Relaxed structures: CuI

One point defect at a time was put into CuI: Cu vacancy; I vacancy; Cu-on-I antisite. The perfect cell has 32 atoms. Its lattice was held, and the atoms relaxed.

A neutral Cu vacancy in CuI (F-43m), 32-atom cell, relaxed in PBE (VASP):
{"group": "I-43m", "cell": {"a": 12.159}, "sites": [["Cu", "6b", 0, 0, 0.5], ["Cu", "24g", 0.0037, 0.2483, 0.2483], ["I", "8c", 0.1241, 0.1241, 0.1241], ["I", "24g", 0.1248, 0.1248, 0.6256]]}

A neutral I vacancy in CuI (F-43m), 32-atom cell, relaxed in PBE (VASP):
{"group": "I-43m", "cell": {"a": 12.159}, "sites": [["Cu", "8c", 0.2384, 0.2384, 0.7616], ["Cu", "24g", 0.1288, 0.3706, 0.6294], ["I", "6b", 0, 0, 0.5], ["I", "24g", 0.0049, 0.2457, 0.7543]]}

A neutral Cu-on-I antisite in CuI (F-43m), 32-atom cell, relaxed in PBE (VASP):
{"group": "I-43m", "cell": {"a": 12.159}, "sites": [["Cu", "2a", 0, 0, 0], ["Cu", "8c", 0.116, 0.116, 0.884], ["Cu", "24g", 0.1239, 0.3734, 0.6266], ["I", "6b", 0, 0, 0.5], ["I", "24g", 0.0002, 0.2474, 0.2474]]}
